Computed properties of KLaTi2O6 (Imm2)

This crystal was built from KLaSn2O6 (Imm2; itself made from SrSnO3 by substitution) by replacing Sn by Ti.

How was it computed?
Our DFT code relaxed the cell in HSE06, with our DFT code's soft PAW datasets, plane waves to 420 eV, Gaussian smearing of 0.02 eV. A copy was also relaxed with r2SCAN (our DFT code).

Computing times, on virtual CPUs of a shared AMD EPYC server
Method | k-points | One run
HSE06 (our DFT code) | 6×6×6 | 2.1 min on 2 CPUs
HSE06 (VASP) | 3×3×3 | not given
r2SCAN (our DFT code) | 6×6×6 | 50 s on 1 CPU
r2SCAN+D3(BJ) (our DFT code) | 6×6×6 | 39 s on 1 CPU
LC-ωPBE (our DFT code) | 3×3×3 | 52 s on 1 CPU
One run is the wall time to compute the 10-atom cell from scratch, at fixed geometry with those k-points, plus any analysis of its bands, orbitals and charges, which differs between methods. Semilocal runs correct the energies, forces and stresses of HSE06 (VASP) and LC-ωPBE (our DFT code) for a coarse k-mesh, and a single run's time leaves them out.

Where are the atoms?
The crystal is orthorhombic (Imm2). Its primitive cell in JSON:
{"lattice_angstrom": [[-2.7524, 3.8806, 2.7617], [2.7524, -3.8806, 2.7617], [2.7524, 3.8806, -2.7617]], "species": ["O", "O", "O", "O", "O", "O", "K", "Ti", "Ti", "La"], "fractional": [[0.4917, 0.0069, 0.9701], [0.0369, 0.5217, 0.0299], [0.0369, 0.0069, 0.5152], [0.4917, 0.5217, 0.4848], [0.5311, 0.5311, 0.0], [0.9476, 0.4476, 0.5], [0.9974, 0.9974, 0.0], [0.2405, 0.489, 0.7514], [0.7376, 0.489, 0.2486], [0.4886, 0.9886, 0.5]]}

What does the calculation predict?
Band gap (eV): HSE06 gives 3.49, r2SCAN gives 2.37
Formation energy (eV/atom): HSE06 gives −3.146, r2SCAN gives −3.311
Volume per atom (Å³): HSE06 gives 11.80, r2SCAN gives 11.90

In HSE06 the gap is indirect. LC-ωPBE typically makes a semiconductor's gap 4.5 eV too wide. The hybrid LC-ωPBE in our DFT code disagrees on the band gap, giving 8.95 eV.

What has been measured?
A sample of this composition has been made, with a cell that fits Pm-3m (Daniels et al., 2018).

What is known of its stability?
At 0 K, PBEsol in our DFT code finds it unstable, with imaginary vibration at the zone centre (down to 83i cm⁻¹).